Relaxed structures: Mg4La2IrRh

Films of Mg4La2IrRh with (010) faces were cut to different thicknesses. Each has the bulk's composition, and bare surfaces. Indices refer to the conventional cell of the ordered crystal (Amm2). The in-plane lattice was held at the bulk's, and all atoms relaxed.

The (010) surface of Mg4La2IrRh (Amm2), 4.1 Å film, relaxed in r2SCAN:
16
Lattice="8.4858 0 0 0 10.3452 0 0 0 15.0714" pbc="T T F"
Mg 2.134 1.322 6.154
Mg 6.352 1.322 6.154
Mg 2.134 7.773 6.155
Mg 6.352 7.773 6.155
La 4.243 4.548 6.793
La 0 4.548 6.883
Rh 0 1.961 7.536
Ir 4.243 1.961 7.536
Rh 0 7.134 7.536
Ir 4.243 7.134 7.536
La 0 9.72 8.188
La 4.243 9.72 8.278
Mg 2.134 2.6 8.917
Mg 6.352 2.6 8.917
Mg 2.134 6.495 8.917
Mg 6.352 6.495 8.917

The (010) surface of Mg4La2IrRh (Amm2), 4.1 Å film, relaxed in PBEsol:
16
Lattice="8.4725 0 0 0 10.2031 0 0 0 15.0714" pbc="T T F"
Mg 2.129 1.235 6.177
Mg 6.344 1.235 6.177
Mg 2.127 7.736 6.177
Mg 6.345 7.736 6.177
La 4.236 4.485 6.74
La 0 4.485 6.826
Rh 0 1.934 7.535
Ir 4.236 1.935 7.536
Rh 0 7.035 7.536
Ir 4.236 7.036 7.535
La 0 9.587 8.245
La 4.236 9.587 8.331
Mg 2.127 2.634 8.894
Mg 6.345 2.634 8.894
Mg 2.129 6.336 8.894
Mg 6.344 6.336 8.894

The (010) surface of Mg4La2IrRh (Amm2), 6.2 Å film, relaxed in r2SCAN:
24
Lattice="8.4858 0 0 0 10.3452 0 0 0 17.1428" pbc="T T F"
La 4.243 4.273 6.407
La 0 4.779 6.378
Mg 1.755 7.987 6.427
Mg 6.731 7.987 6.427
Mg 2.525 1.066 6.532
Mg 5.96 1.066 6.532
Rh 0 2.442 6.686
Ir 4.243 6.78 6.71
Ir 4.243 1.831 8.571
Mg 1.802 2.993 8.571
Mg 6.684 2.993 8.571
Mg 2.448 6.126 8.571
Mg 6.038 6.126 8.571
Rh 0 7.403 8.571
La 4.243 9.063 8.571
La 0 10.19 8.571
Ir 4.243 6.78 10.433
Rh 0 2.442 10.457
Mg 2.525 1.066 10.611
Mg 5.96 1.066 10.611
La 4.243 4.273 10.735
Mg 1.755 7.987 10.716
Mg 6.731 7.987 10.716
La 0 4.779 10.765

The (010) surface of Mg4La2IrRh (Amm2), 6.2 Å film, relaxed in PBEsol:
24
Lattice="8.4725 0 0 0 10.2031 0 0 0 17.1428" pbc="T T F"
La 4.236 4.194 6.441
La 0 4.73 6.433
Mg 1.748 7.898 6.449
Mg 6.724 7.898 6.449
Mg 2.504 1.036 6.541
Mg 5.968 1.036 6.541
Ir 4.236 6.72 6.727
Rh 0 2.37 6.75
Ir 4.236 1.843 8.571
Mg 1.819 2.974 8.571
Mg 6.654 2.974 8.571
Mg 2.448 6.03 8.571
Mg 6.025 6.03 8.571
Rh 0 7.228 8.571
La 4.236 8.95 8.571
La 0 10.053 8.571
Rh 0 2.37 10.393
Ir 4.236 6.72 10.415
Mg 2.504 1.036 10.602
Mg 5.968 1.036 10.602
La 4.236 4.194 10.701
La 0 4.73 10.71
Mg 1.748 7.898 10.693
Mg 6.724 7.898 10.693

The (010) surface of Mg4La2IrRh (Amm2), 8.3 Å film, relaxed in r2SCAN:
32
Lattice="8.4858 0 0 0 10.3452 0 0 0 19.2142" pbc="T T F"
Mg 1.875 7.966 6.335
Mg 6.61 7.966 6.335
Mg 2.475 1.104 6.439
Mg 6.01 1.104 6.439
La 4.243 4.133 6.533
La 0 4.932 6.478
Rh 0 2.559 6.595
Ir 4.243 6.713 6.824
Rh 0 7.358 8.222
La 0 10.159 8.322
Ir 4.243 1.897 8.35
La 4.243 9.082 8.455
Mg 1.628 2.932 8.667
Mg 6.858 2.932 8.667
Mg 2.521 6.136 8.721
Mg 5.965 6.136 8.721
Mg 2.521 0.963 10.493
Mg 5.965 0.963 10.493
Mg 1.628 8.104 10.547
Mg 6.858 8.104 10.547
La 4.243 3.909 10.76
La 0 4.986 10.892
Ir 4.243 7.07 10.864
Rh 0 2.185 10.992
Ir 4.243 1.54 12.39
Rh 0 7.731 12.619
La 4.243 9.305 12.681
La 0 10.104 12.736
Mg 2.475 6.277 12.775
Mg 6.01 6.277 12.775
Mg 1.875 2.794 12.879
Mg 6.61 2.794 12.879

The (010) surface of Mg4La2IrRh (Amm2), 8.3 Å film, relaxed in PBEsol:
32
Lattice="8.4725 0 0 0 10.2031 0 0 0 19.2142" pbc="T T F"
Mg 1.816 7.889 6.432
Mg 6.657 7.889 6.432
Mg 2.438 1.067 6.471
Mg 6.035 1.067 6.471
La 0 4.875 6.544
La 4.236 4.069 6.552
Rh 0 2.468 6.715
Ir 4.236 6.667 6.818
Rh 0 7.125 8.336
Ir 4.236 1.888 8.366
La 4.236 8.965 8.449
La 0 10.103 8.431
Mg 1.671 2.919 8.701
Mg 6.802 2.919 8.701
Mg 2.55 6.027 8.722
Mg 5.922 6.027 8.722
Mg 2.55 0.926 10.492
Mg 5.922 0.926 10.492
Mg 1.671 8.021 10.513
Mg 6.802 8.021 10.513
La 4.236 3.864 10.765
La 0 5.002 10.783
Ir 4.236 6.99 10.848
Rh 0 2.024 10.878
Ir 4.236 1.565 12.396
Rh 0 7.57 12.499
Mg 2.438 6.168 12.743
Mg 6.035 6.168 12.743
La 4.236 9.17 12.662
La 0 9.977 12.67
Mg 1.816 2.787 12.783
Mg 6.657 2.787 12.783

The (010) surface of Mg4La2IrRh (Amm2), 10.4 Å film, relaxed in r2SCAN:
40
Lattice="8.4858 0 0 0 10.3452 0 0 0 21.2856" pbc="T T F"
Mg 1.83 8.015 6.382
Mg 6.655 8.015 6.382
Mg 2.461 1.066 6.461
Mg 6.025 1.066 6.461
La 4.243 4.143 6.514
La 0 4.942 6.505
Rh 0 2.556 6.659
Ir 4.243 6.727 6.746
Rh 0 7.344 8.258
Ir 4.243 1.827 8.357
La 4.243 9.035 8.54
Mg 1.721 2.918 8.645
Mg 6.764 2.918 8.645
La 0 10.278 8.556
Mg 2.512 6.163 8.651
Mg 5.974 6.163 8.651
Mg 2.663 0.981 10.643
Mg 5.823 0.981 10.643
Rh 0 2.121 10.643
La 4.243 3.937 10.643
La 0 5.077 10.643
Ir 4.243 6.988 10.643
Mg 1.588 8.079 10.643
Mg 6.898 8.079 10.643
Mg 1.721 2.918 12.641
Mg 6.764 2.918 12.641
Mg 2.512 6.163 12.635
Mg 5.974 6.163 12.635
La 4.243 9.035 12.746
La 0 10.278 12.729
Ir 4.243 1.827 12.928
Rh 0 7.344 13.027
Ir 4.243 6.727 14.539
Rh 0 2.556 14.626
Mg 2.461 1.066 14.824
Mg 6.025 1.066 14.824
La 4.243 4.143 14.771
La 0 4.942 14.78
Mg 1.83 8.015 14.904
Mg 6.655 8.015 14.904

The (010) surface of Mg4La2IrRh (Amm2), 10.4 Å film, relaxed in PBEsol:
40
Lattice="8.4725 0 0 0 10.2031 0 0 0 21.2856" pbc="T T F"
Mg 1.809 7.928 6.442
Mg 6.663 7.928 6.442
Mg 2.434 1.037 6.501
Mg 6.039 1.037 6.501
La 4.236 4.069 6.574
La 0 4.881 6.576
Rh 0 2.473 6.737
Ir 4.236 6.667 6.783
Rh 0 7.187 8.33
Ir 4.236 1.807 8.393
La 4.236 8.921 8.549
La 0 10.168 8.601
Mg 1.725 2.903 8.689
Mg 6.747 2.903 8.689
Mg 2.514 6.058 8.677
Mg 5.959 6.058 8.677
Mg 2.658 0.943 10.643
Mg 5.815 0.943 10.643
Rh 0 2.04 10.643
La 4.236 3.878 10.643
La 0 5.055 10.643
Ir 4.236 6.915 10.643
Mg 1.604 7.995 10.643
Mg 6.869 7.995 10.643
Mg 1.725 2.903 12.597
Mg 6.747 2.903 12.597
Mg 2.514 6.058 12.609
Mg 5.959 6.058 12.609
La 4.236 8.921 12.737
La 0 10.168 12.685
Ir 4.236 1.807 12.893
Rh 0 7.187 12.956
Rh 0 2.473 14.548
Ir 4.236 6.667 14.502
La 4.236 4.069 14.711
La 0 4.881 14.709
Mg 2.434 1.037 14.785
Mg 6.039 1.037 14.785
Mg 1.809 7.928 14.844
Mg 6.663 7.928 14.844
